Relaxed structures: In2TiF6

In In2TiF6, every F atom was replaced by H or Cl. Each began in the structure of In2TiF6, and the atoms and the lattice relaxed within its symmetry.

In2TiF6 (C2/m), relaxed in r2SCAN+rVV10 (our DFT code) (doubtful):
{"group": "C2/m", "cell": {"a": 6.447, "b": 7.339, "c": 6.86, "beta": 110.81}, "sites": [["F", "4i", 0.1995, 0.5, 0.9821], ["F", "8j", 0.0622, 0.1775, 0.2072], ["In", "4i", 0.1485, 0.5, 0.3271], ["Ti", "2a", 0, 0, 0]]}

In2TiF6 (C2/m), relaxed in rVV10 (our DFT code):
{"group": "C2/m", "cell": {"a": 6.7, "b": 7.557, "c": 6.695, "beta": 111.94}, "sites": [["F", "4i", 0.2062, 0.5, 0.9781], ["F", "8j", 0.0639, 0.174, 0.2184], ["In", "4i", 0.1577, 0.5, 0.3369], ["Ti", "2a", 0, 0, 0]]}

In2TiF6 (C2/m), relaxed in optB88-vdW (SIESTA) (doubtful: it relaxed to a cell whose proportions differ from the given one's by over 8%):
{"group": "C2/m", "cell": {"a": 6.7, "b": 7.563, "c": 6.586, "beta": 110.43}, "sites": [["F", "4i", 0.2054, 0.5, 0.9669], ["F", "8j", 0.0482, 0.1728, 0.2194], ["In", "4i", 0.1663, 0.5, 0.34], ["Ti", "2a", 0, 0, 0]]}

In2TiH6 (C2/m), unstable to distortion according to a learned potential, relaxed in r2SCAN+rVV10 (our DFT code):
{"group": "C2/m", "cell": {"a": 6.029, "b": 6.879, "c": 4.981, "beta": 114.13}, "sites": [["H", "4i", 0.1872, 0.5, 0.9806], ["H", "8j", 0.0785, 0.2145, 0.2536], ["In", "4i", 0.1949, 0.5, 0.3743], ["Ti", "2a", 0, 0, 0]]}

In2TiH6 (C2/m), unstable to distortion according to a learned potential, relaxed in rVV10 (our DFT code):
{"group": "C2/m", "cell": {"a": 6.227, "b": 6.976, "c": 5.044, "beta": 113.89}, "sites": [["H", "4i", 0.1905, 0.5, 0.9706], ["H", "8j", 0.0772, 0.2143, 0.2504], ["In", "4i", 0.1973, 0.5, 0.3704], ["Ti", "2a", 0, 0, 0]]}

In2TiCl6 (C2/m), unstable to distortion according to a learned potential, relaxed in rVV10 (our DFT code):
{"group": "C2/m", "cell": {"a": 8.003, "b": 9.152, "c": 6.874, "beta": 106.34}, "sites": [["Cl", "4i", 0.1969, 0.5, 0.9412], ["Cl", "8j", 0.0257, 0.181, 0.2565], ["In", "4i", 0.2069, 0.5, 0.3838], ["Ti", "2a", 0, 0, 0]]}

In2TiCl6 (C2/m), unstable to distortion according to a learned potential, relaxed in optB88-vdW (SIESTA):
{"group": "C2/m", "cell": {"a": 8.006, "b": 9.179, "c": 6.861, "beta": 105.55}, "sites": [["Cl", "4i", 0.1987, 0.5, 0.9357], ["Cl", "8j", 0.0181, 0.1806, 0.2541], ["In", "4i", 0.2143, 0.5, 0.3896], ["Ti", "2a", 0, 0, 0]]}
